Crystal record: Pb2GeSe2Te (Immm)

Pb2GeSe2Te was built from Pb2SnSe2Te (Immm; itself made from PbSe by substitution) by replacing Sn by Ge.

Our DFT code relaxed the cell in r2SCAN, with our DFT code's soft PAW datasets, plane waves to 500 eV, Gaussian smearing of 0.02 eV. That geometry also served for the hybrid HSE06 (VASP) and PBEsol+SOC (VASP). A copy was also relaxed with PBEsol (our DFT code).

Computing times, on virtual CPUs of a shared AMD EPYC server
Method | k-points | One run
r2SCAN (our DFT code) | 6×6×6 | 67 s on 1 CPU
r2SCAN (GPAW) | 6×6×6 | not given
PBEsol (our DFT code) | 6×6×6 | 36 s on 1 CPU
PBEsol+SOC (VASP) | 6×6×6 | not given
LAK (VASP) | 6×6×6 | not given
HSE06 (VASP) | 4×4×4 | not given
HISS (our DFT code) | 4×4×4 | 54 s on 2 CPUs
One run is the wall time to compute the 6-atom cell from scratch, at fixed geometry with those k-points, plus any analysis of its bands, orbitals and charges, which differs between methods. Semilocal runs correct the energies, forces and stresses of HISS (our DFT code) for a coarse k-mesh, and a single run's time leaves them out.

A machine-learned potential finds that this structure, once disturbed, distorts and gains at least 13 meV per atom.

Property | Method and value
Band gap (eV) | r2SCAN gives 0.45, HSE06 gives 0.61, PBEsol gives 0.03, PBEsol+SOC gives 0.00
Formation energy (eV/atom) | r2SCAN gives −0.407, PBEsol gives −0.354
Volume per atom (Å³) | r2SCAN gives 28.52, PBEsol gives 27.42
Bulk modulus (GPa) | PBEsol gives 53
Harmonic-mean hole mass (m_e) | r2SCAN gives 0.08
Shear modulus (GPa) | PBEsol gives 29
Debye temperature from elasticity (K) | PBEsol gives 213
Highest TO phonon at Γ (cm⁻¹) | r2SCAN gives 126, PBEsol gives 128

In r2SCAN the gap is direct; the valence edge is mainly Te p, Se p and Ge s.

The polar vibrations of monochalcogenides of Ge, Sn or Pb are sensitive to the pseudopotential, the basis and, with a narrow gap or none, the k-mesh. Under one functional, two programs can differ on them by tens of cm⁻¹, and even on whether the cell is stable, so a difference between methods needn't come from the functional. At 0 K, r2SCAN finds it unstable, with imaginary vibration at the zone centre (down to 97i cm⁻¹).

{"space_group": "Immm (No. 71)", "abc_angstrom": [4.311, 6.093, 13.029], "angles": [90, 90, 90], "sites": [["Se", "4j", 0.5, 0, 0.1479], ["Ge", "2a", 0, 0, 0], ["Te", "2d", 0, 0.5, 0], ["Pb", "4i", 0, 0, 0.3206]]}

Ge has 4 Se at 2.89 and 2 Te at 3.05 Å.